Crystal record: MnTiMoCo (P4mm)

MnTiMoCo was modelled from HfTiMoCo (P4mm) by replacing Hf by Mn.

We optimised the atoms and lattice with plane-wave PBEsol in VASP, keeping the symmetry. We then ran LDA (GPAW) on the result. For comparison we relaxed it with the machine-learned potential PET-OMat-S.

Computing times, on virtual CPUs of a shared Intel Xeon server
Method | k-points | One run
PBEsol (VASP) | 11×11×6 | not given
LDA (GPAW) | 11×11×6 | 4.4 min on 2 CPUs
r2SCAN (GPAW) | 11×11×6 | 2.4 min on 8 CPUs
TASK (VASP) | 11×11×6 | not given
RPA@PBEsol (VASP) | n/a | not given
PET-OMat-S | n/a | under 1 s on 1 CPU
PBEsol+DMFT (w2dynamics) | 18×18×10 | not given
One run is the wall time to compute the 4-atom cell from scratch, at fixed geometry with those k-points, plus any analysis of its bands, orbitals and charges, which differs between methods. The RPA's time for a cell covers about twenty starts of its program, on the primitive cell and several k-meshes, which count as one run. DMFT's k-points and times are for primitive cells, which can have fewer atoms, and one run covers its bands and all the iterations of its loop.

The formation energy's elemental references include antiferromagnetic fcc Mn. The anisotropy is the energy with the spins across an axis, as a mean over such directions, less that with them along it. Here that axis is the crystal's main axis of symmetry. It is the spin-orbit part alone, with no dipolar or shape energy, for a perfectly ordered crystal at 0 K, from the magnetic force theorem on a finer k-mesh than the one listed (in the first method, 22×22×11). In tests on 17 metals, PBEsol gave the measured sign for 16, but came within a factor of two for only 10. Bulk MnTiMoCo was computed with parallel spins. At its relaxed geometry under PBEsol, the lower of two antiparallel starts ends within 15 meV per magnetic atom, so the true order is left open.

Method | Formation energy (eV/atom) | Spin moment per atom (μB) | Volume per atom (Å³) | Magnetocrystalline anisotropy (positive for an easy axis), in meV/atom
PBEsol | −0.117 | 0.63 | 13.08 | −0.019
PET-OMat-S | −0.114 | n/a | 13.51 | n/a
LDA | n/a | 0.60 | n/a | −0.028

It has no band gap in PBEsol. Dynamical mean-field theory (PBEsol+DMFT in w2dynamics; U = 7.3 eV and J = 0.88 eV on Co d; U = 6 eV and J = 0.76 eV on Mn d; U = 3.2 eV and J = 0.53 eV on Mo d; U = 3.7 eV and J = 0.57 eV on Ti d) describes the paramagnet at 600 K. Such results depend on U and J. The paramagnet is a metal whose quasiparticles are damped, so its mass enhancement is rough. It has a mass enhancement of 2.7 and unscreened d moments of up to 1.6 μB.

At 0 K, PBEsol finds no imaginary vibration at the zone centre. The RPA's numerical error is about 5 meV per atom in a crystal with a clear gap and 15 in one without (40 in a magnetic metal), or at times three times that, so it doesn't resolve smaller differences. Its formation energies count from magnetic elements whose own energies can be 0.1 to 0.2 eV per atom off. In RPA@PBEsol (VASP), at the PBEsol geometry and so with some strain energy, this crystal's formation energy from the elements is −0.088 eV/atom.

data_MnTiMoCo
_symmetry_space_group_name_H-M 'P4mm'
_symmetry_Int_Tables_number 99
_cell_length_a 2.991
_cell_length_b 2.991
_cell_length_c 5.851
_cell_angle_alpha 90
_cell_angle_beta 90
_cell_angle_gamma 90
loop_
_atom_site_label
_atom_site_fract_x
_atom_site_fract_y
_atom_site_fract_z
Ti1 0 0 0.4678
Co1 0.5 0.5 0.2355
Mo1 0.5 0.5 0.7597
Mn1 0 0 0.9912